LiCrSSe (R3m)

LiCrSSe was derived from NaCrSSe (R3m; itself made from NaCrSe2 by substitution) by replacing Na by Li.

PBE: plane-wave DFT (VASP), gave the structure
mBJ: DFT with a model potential (VASP), at the PBE geometry
PET-OMat-S: machine-learned potential, relaxed for itself

Computing times, on virtual CPUs of a shared server
Method | k-points | One run
PBE (VASP) | 10×10×10 | 2.8 min on 1 CPU
mBJ (VASP) | 10×10×10 | 12 min on 1 CPU
PET-OMat-S | n/a | under 1 s on 1 CPU
One run is the wall time to compute the 4-atom cell from scratch, at fixed geometry with those k-points, plus any analysis of its bands, orbitals and charges, which differs between methods.

The formation energy's elemental references include the S8 molecule. In PBE, the conduction edge lies off the points of symmetry and was only roughly located, which at times puts the electron mass 10% or more off. In PBE, the valence edge lies off the points of symmetry and was only roughly located, which at times puts the hole mass 10% or more off. Bulk LiCrSSe was computed with parallel spins. At its relaxed geometry under PBE, the lower of two antiparallel starts ends within 15 meV per magnetic atom, so the true order is left open.

The crystal is trigonal, R3m (No. 160, hexagonal axes), with a = 3.608 Å, c = 18.383 Å. Its sites are Li 3a (0, 0, 0.5093); S 3a (0, 0, 0.2574); Cr 3a (0, 0, 0.9942); Se 3a (0, 0, 0.7391). Li has 3 S at 2.57 and 3 Se at 2.82 Å; Cr has 3 S at 2.45 and 3 Se at 2.53 Å.

Property | Method and value
Band gap (eV) | PBE gives 0.90, mBJ gives 1.53
Formation energy (eV/atom) | PBE gives −0.906, PET-OMat-S gives −0.910
Spin moment per atom (μB) | PBE gives 0.75, mBJ gives 0.75
Volume per atom (Å³) | PBE gives 17.27, PET-OMat-S gives 17.23
Bulk modulus (GPa) | PET-OMat-S gives 55
Harmonic-mean electron mass (m_e) | PBE gives 0.869
Harmonic-mean hole mass (m_e) | PBE gives 2.42

In PBE the conduction edge is mainly Cr d.

At 0 K, PET-OMat-S finds no imaginary vibration in a supercell of 32 atoms.